Crystal record: LaYCdZn (P4mm)

This crystal was built from LaYAuZn (P4mm) by replacing Au by Cd.

How was it computed?
The geometry is from r2SCAN (our DFT code, 500 eV cutoff) under symmetry constraints. Values from the hybrid HSE06 (our DFT code) follow a separate relaxation.

Computing times, on virtual CPUs of a shared AMD EPYC server
Method | k-points | One run
r2SCAN (our DFT code) | 10×10×5 | 40 s on 1 CPU
r2SCAN (VASP) | 10×10×5 | not given
LAK (VASP) | 10×10×5 | not given
HSE06 (our DFT code) | 8×8×4 | 73 s on 2 CPUs
One run is the wall time to compute the 4-atom cell from scratch, at fixed geometry with those k-points, plus any analysis of its bands, orbitals and charges, which differs between methods.

The plasma energy is the unscreened one, from the bands' slopes on the Fermi surface, which was sampled on a fine grid of its own, and not on the k-mesh. It is not the plasmon's energy, which is shifted by transitions between bands. Among metals that have been measured, Drude fits to optical data mostly come within 10% of such values for simple and noble metals. They are up to about 40% lower for transition metals and their compounds, and lower still for strongly correlated ones. The mean over directions is a root mean square. The product ρλ of resistivity and mean free path follows from the Fermi surface alone, which was sampled on a fine grid of its own, and not on the k-mesh. It assumes one mean free path λ for all electrons, and gives neither ρ nor λ by itself. The smaller it is, the less resistivity a thin film's or wire's surfaces add. As a guide to real films it is rough: among metals that have been measured, fits to resistivity against thickness match it for some, and are larger for most, at times tenfold. The mean over directions is a harmonic one. HSE06 tends to make a metal's bands too wide and its moments too large, so a GGA is often nearer to measurement.

Where are the atoms?
The crystal is tetragonal (P4mm). Its primitive cell in POSCAR format:
LaYCdZn
1.0
3.6874 0 0
0 3.6874 0
0 0 7.7097
Zn Y La Cd
1 1 1 1
Direct
0.5 0.5 0.272
0 0 0.4772
0 0 0.0148
0.5 0.5 0.7221

What does the calculation predict?
Property | Method and value
Formation energy (eV/atom) | r2SCAN gives −0.370, HSE06 gives −0.376
Volume per atom (Å³) | r2SCAN gives 26.21, HSE06 gives 26.71
Drude plasma energy (mean over directions), in eV | r2SCAN gives 2.94
Resistivity times mean free path, ρλ (mean over directions), in 10⁻¹⁶ Ω m² | r2SCAN gives 18.0

It has no band gap in r2SCAN, and the states at the Fermi level are mainly La d and Y d. It has none in HSE06 either.

What is known of its stability?
At 0 K, PBEsol in our DFT code finds an imaginary vibration in a supercell of 128 atoms, which may only come from too few k-points, though N12 in the program VASP finds no imaginary vibration at the zone centre.